Relaxed structures: Ga2AlP2As

In Ga2AlP2As, every As atom was replaced by N or Sb. Each began in the structure of Ga2AlP2As, and the atoms and the lattice relaxed within its symmetry.

Ga2AlP2N (P3m1), relaxed in PBEsol (Quantum ESPRESSO):
{"group": "P3m1", "cell": {"a": 3.642, "c": 8.912}, "sites": [["Al", "1a", 0, 0, 0.0338], ["Ga", "1b", "1/3", "2/3", 0.6679], ["Ga", "1c", "2/3", "1/3", 0.3058], ["N", "1a", 0, 0, 0.2453], ["P", "1b", "1/3", "2/3", 0.9289], ["P", "1c", "2/3", "1/3", 0.5683]]}

Ga2AlP2Sb (P3m1), relaxed in PBEsol (Quantum ESPRESSO):
{"group": "P3m1", "cell": {"a": 4.006, "c": 9.875}, "sites": [["Al", "1a", 0, 0, 0.9794], ["Ga", "1b", "1/3", "2/3", 0.6662], ["Ga", "1c", "2/3", "1/3", 0.3559], ["P", "1b", "1/3", "2/3", 0.9071], ["P", "1c", "2/3", "1/3", 0.5931], ["Sb", "1a", 0, 0, 0.2483]]}

Ga2AlP2Sb (P3m1), held on the lattice of Ga2AlP2As, relaxed in PBEsol (Quantum ESPRESSO):
{"group": "P3m1", "cell": {"a": 3.904, "c": 9.565}, "sites": [["Al", "1a", 0, 0, 0.9778], ["Ga", "1b", "1/3", "2/3", 0.6659], ["Ga", "1c", "2/3", "1/3", 0.3567], ["P", "1b", "1/3", "2/3", 0.908], ["P", "1c", "2/3", "1/3", 0.595], ["Sb", "1a", 0, 0, 0.2465]]}
